Magnetic moments of Ba4ZrMn3O12 (R-3m)

The starting structure is that of Ba4ZrRu3O12 (R-3m), with Ru replaced by Mn.

Method
VASP relaxed the atoms and the lattice in PBE+U, with PBE PAW potentials (O, Mn_pv, Zr_sv, Ba_sv_GW), a 520 eV cutoff, Gaussian smearing of 0.05 eV, U = 3.9 eV on Mn d and 5×5×5 k-points along the computed cell's own vectors. r2SCAN was run once at that geometry, with no U, from the same starting spins. The spins are collinear and spin–orbit coupling is left out, so no moment has an orbital part. An atom's moment is the part within a sphere round it, so the atoms' moments needn't add up to the cell's. In a test, such moments on V to Ni lay typically 0.2 to 0.4 μB from measured ordered moments. In a test, a search of spin orders like the one below ended with antiparallel spins for three in four known antiferromagnets, and with parallel ones for seven in eight ferromagnets.

Computing times, on virtual CPUs of a shared Intel Xeon server
Method | k-points | Work | Runs | Total CPU time
PBE+U (VASP) | 5×5×5 | 1 cell of 20 atoms, relaxed | 6 | 2.8 h
r2SCAN (VASP) | 5×5×5 | 1 cell of 20 atoms, fixed geometry | 1 | 52 min
A total includes any relaxation, mostly from another method's geometry, and further runs for band edges, spin states, other properties or references, whose cells and meshes can differ.

The PBE+U formation energy is against the pure elements, each relaxed by the same method but with no U on Mn. It includes the fitted corrections of Wang et al. (2021) that the Materials Project uses: −0.687 eV for each O and −1.668 eV for each Mn. In a test on known compounds, such values lay typically 0.05 eV per atom from measured enthalpies, and over 0.18 in one case of ten. It doesn't show whether the crystal is stable against other compounds.

Structure
The crystal is trigonal (R-3m). Its 20-atom cell in extended XYZ format, in Å:
20
Lattice="5.7888 0 0 -2.8944 -5.0133 0 0 3.3422 -9.5143" pbc="T T T"
O -1.404 -4.153 -1.2
O 0 -1.721 -1.2
O 1.404 -4.153 -1.2
O 1.491 2.482 -8.315
O 4.298 2.482 -8.315
O 2.894 0.05 -8.315
O 1.615 0.932 -5.99
O 0 -1.865 -5.99
O 2.894 0.193 -3.524
O 1.28 -2.603 -3.524
O -1.28 -2.603 -3.524
O 4.174 0.932 -5.99
Mn 0 -3.342 -2.222
Mn 2.894 1.671 -4.757
Mn 2.894 1.671 -7.293
Zr 0 0 0
Ba 2.894 -1.671 -1.365
Ba 0 0 -8.149
Ba 2.894 -1.671 -5.843
Ba 0 0 -3.671

Spin moments in μB, in the same order of atoms:
PBE+U: 0.00 0.00 0.00 0.00 0.00 0.00 −0.03 −0.03 −0.03 −0.03 −0.03 −0.03 3.03 −2.98 3.03 0.00 0.00 0.00 0.00 0.00
r2SCAN: 0.03 0.03 0.03 0.03 0.03 0.03 −0.03 −0.03 −0.03 −0.03 −0.03 −0.03 2.81 −2.77 2.81 0.00 0.00 0.00 0.00 0.00

Results
Net spin moment of the 20-atom cell: PBE+U gives 3.00 μB, r2SCAN gives 3.00 μB
Formation energy: PBE+U gives −2.834 eV/atom
Volume: PBE+U gives 13.81 Å³ per atom

In PBE+U the state given has antiparallel spins that don't cancel, and a gap at the computed k-points. Its spins started with sizes of 5 μB on Mn. The crystal was first relaxed from a start with parallel spins, and two other patterns of signs were then tried at that geometry. The lower lay 12 meV per atom of Mn below the first state, so it was relaxed in its turn and is the one given. The first had parallel spins, with a net moment of 9.00 μB for this cell. An order that wasn't tried may lie lower. The relaxation kept the symmetry of the atoms and their starting spins. Any distortions of under 0.02 Å were then averaged out.